Relaxed structures: VPd2NiGe2

Films of VPd2NiGe2 were cut with (001) or (100) faces. Each has the bulk's composition, and bare surfaces. Indices refer to the conventional cell of the ordered crystal (P21/m). The in-plane lattice was held at the bulk's, and all atoms relaxed.

VPd2NiGe2 (P21/m), relaxed in PBEsol:
{"group": "P2_1/m", "cell": {"a": 6.771, "b": 3.391, "c": 7.887, "beta": 113.91}, "sites": [["Ge", "2e", 0.2687, 0.25, 0.986], ["Ge", "2e", 0.2987, 0.25, 0.4874], ["Ni", "2e", 0.0045, 0.75, 0.8758], ["Pd", "2e", 0.3305, 0.75, 0.2621], ["Pd", "2e", 0.3453, 0.75, 0.7659], ["V", "2e", 0.0073, 0.25, 0.621]]}

The (001) surface of VPd2NiGe2 (P21/m), 14.4 Å film, spin-polarized, relaxed in PBEsol:
24
Lattice="3.3911 0 0 0 6.7708 0 0 0 27.2379" pbc="T T F"
Ge 0.848 3.119 6.744
V 2.543 4.854 7.345
Pd 2.543 1.995 8.096
Pd 0.848 6.544 8.501
Ni 0.848 3.926 9.106
Ge 2.543 5.348 9.942
Ge 0.848 1.734 10.096
Ni 2.543 3.13 10.938
Pd 2.543 0.484 11.631
Pd 0.848 4.947 11.904
V 0.848 2.308 12.753
Ge 2.543 4.047 13.562
Ge 0.848 6.676 13.676
V 2.543 1.644 14.485
Pd 2.543 5.776 15.334
Pd 0.848 3.469 15.607
Ni 0.848 0.823 16.3
Ge 2.543 2.218 17.142
Ge 0.848 5.375 17.296
Ni 2.543 0.026 18.131
Pd 2.543 4.179 18.736
Pd 0.848 1.957 19.142
V 0.848 5.869 19.893
Ge 2.543 0.834 20.494

The (001) surface of VPd2NiGe2 (P21/m), 14.4 Å film, spin-polarized, relaxed in r2SCAN:
24
Lattice="3.4357 0 0 0 6.8705 0 0 0 27.2379" pbc="T T F"
Ge 0.859 3.218 6.779
V 2.577 5.009 7.326
Pd 2.577 2.074 8.104
Pd 0.859 6.682 8.708
Ni 0.859 4.01 9.147
Ge 2.577 5.371 9.977
Ge 0.859 1.848 10.115
Ni 2.577 3.197 10.986
Pd 2.577 0.497 11.576
Pd 0.859 5.039 11.96
V 0.859 2.348 12.76
Ge 2.577 4.062 13.572
Ge 0.859 6.818 13.666
V 2.577 1.663 14.478
Pd 2.577 5.842 15.278
Pd 0.859 3.513 15.662
Ni 0.859 0.813 16.252
Ge 2.577 2.163 17.123
Ge 0.859 5.51 17.261
Ni 2.577 0.001 18.091
Pd 2.577 4.199 18.53
Pd 0.859 1.936 19.133
V 0.859 5.872 19.912
Ge 2.577 0.793 20.459

The (100) surface of VPd2NiGe2 (P21/m), 12.4 Å film, relaxed in PBEsol:
24
Lattice="3.3911 0 0 0 7.8866 0 0 0 23.4641" pbc="T T F"
Pd 2.543 3.964 6.65
Pd 2.543 7.843 6.623
Ge 0.848 5.83 6.682
Ge 0.848 1.966 6.991
Ni 2.543 1.78 8.649
V 0.848 7.64 8.597
Ni 0.848 3.764 8.679
V 2.543 5.765 8.657
Ge 2.543 3.608 10.322
Ge 2.543 7.617 10.485
Pd 0.848 1.593 10.697
Pd 0.848 5.554 10.755
Pd 2.543 2.679 12.71
Pd 2.543 6.64 12.767
Ge 0.848 0.617 12.979
Ge 0.848 4.625 13.142
V 0.848 2.469 14.808
Ni 2.543 4.47 14.785
Ni 0.848 6.454 14.815
V 2.543 0.594 14.867
Ge 2.543 6.267 16.473
Pd 0.848 0.39 16.841
Ge 2.543 2.403 16.782
Pd 0.848 4.269 16.814
